Cubic Mg4Mn12CdGa12 from first principles

The starting structure is that of Mg16CdAl12 (I-43m), with the Mg on one of its sites replaced by Mn, and Al replaced by Ga.

VASP relaxed the atoms and the lattice in PBE, with PBE PAW potentials (Mg, Mn_pv, Ga_d, Cd), a 520 eV cutoff, Gaussian smearing of 0.1 eV and 4×4×4 k-points along the computed cell's own vectors. The spins are collinear and spin–orbit coupling is left out, so no moment has an orbital part. An atom's moment is the part within a sphere round it, so the atoms' moments needn't add up to the cell's. In a test, such moments on V to Ni lay typically 0.2 to 0.4 μB from measured ordered moments. In a test, a search of spin orders like the one below ended with antiparallel spins for three in four known antiferromagnets, and with parallel ones for seven in eight ferromagnets.

Computing times, on virtual CPUs of a shared server
Method | k-points | Work | Runs | Total CPU time
PBE (VASP) | 4×4×4 | 1 cell of 29 atoms, relaxed | 4 | 6.4 h
A total includes any relaxation, mostly from another method's geometry, and further runs for band edges, spin states, other properties or references, whose cells and meshes can differ.

The PBE formation energy is against the pure elements, each relaxed by the same method, and has no fitted corrections. In a test on known compounds, such values lay typically 0.05 eV per atom from measured enthalpies, and over 0.18 in one case of ten. It doesn't show whether the crystal is stable against other compounds.

The crystal is cubic, I-43m (No. 217), with a = 9.637 Å. These and the sites are of the conventional cell, and the computed one has 29 atoms.

Element | Site | Position | Spin moment in PBE (μB)
Mg | 8c | 0.3220, 0.3220, 0.3220 | −0.02
Mn | 24g | 0.0454, 0.3597, 0.3597 | 3.11
Ga | 24g | 0.0957, 0.0957, 0.2990 | −0.09
Cd | 2a | 0, 0, 0 | 0.00

Property | Method and value
Net spin moment of the 29-atom cell | PBE gives 36.71 μB
Formation energy | PBE gives −0.002 eV/atom
Volume | PBE gives 15.43 Å³ per atom

In PBE the state given has parallel spins, and no gap or one of under 0.1 eV. Its spins started with sizes of 4 μB on Mn. The crystal was first relaxed from a start with parallel spins, and two other patterns of signs were then tried at that geometry. The first state is the one given. The nearest other had antiparallel spins that don't cancel, with a net moment of 30.28 μB for this cell, and lay 39 meV per atom of Mn above it. An order that wasn't tried may lie lower. The relaxation kept the symmetry of the atoms and their starting spins. Any distortions of under 0.02 Å were then averaged out.